Monoclinic B6N3AsP2 from first principles

This crystal was modelled from B2NP (Cm; itself made from BN by substitution) by replacing 33.3% of the P by As in an ordered pattern.

PBEsol: plane-wave DFT (VASP), gave the structure

Computing times, on virtual CPUs of a shared server
Method | k-points | One run
PBEsol (VASP) | 10×6×10 | 4 min on 2 CPUs
rSCAN (VASP) | 10×6×10 | 4.8 min on 4 CPUs
One run is the wall time to compute the 12-atom cell from scratch, at fixed geometry with those k-points, plus any analysis of its bands, orbitals and charges, which differs between methods.

The density of states is a broadened average over interpolated bands, and can be 20% or more from the value at the Fermi level itself. The formation energy's elemental references include orthorhombic P.

data_B6N3AsP2
_symmetry_space_group_name_H-M 'Cm'
_symmetry_Int_Tables_number 8
_cell_length_a 15.197
_cell_length_b 2.892
_cell_length_c 4.823
_cell_angle_alpha 90
_cell_angle_beta 90.15
_cell_angle_gamma 90
loop_
_atom_site_label
_atom_site_fract_x
_atom_site_fract_y
_atom_site_fract_z
B1 0.5362 0 0.9583
B2 0.1371 0 0.4833
B3 0.221 0 0.0472
B4 0.7835 0 0.4673
B5 0.8947 0 0.0204
B6 0.4293 0 0.5291
N1 0.2338 0 0.37
N2 0.8855 0 0.3857
N3 0.4365 0 0.8815
As1 0.5564 0 0.3661
P1 0.1085 0 0.8644
P2 0.7776 0 0.8766

Method | Formation energy (eV/atom) | Volume per atom (Å³) | Density of states within 0.4 eV of E_F (states/eV per atom)
PBEsol | −0.312 | 8.83 | 0.04

It has no band gap in PBEsol. The tight-binding model GFN1-xTB disagrees on the band gap, giving 1.50 eV. The machine-learned potential SevenNet-l3i5 has no result, as it relaxes the crystal to another structure.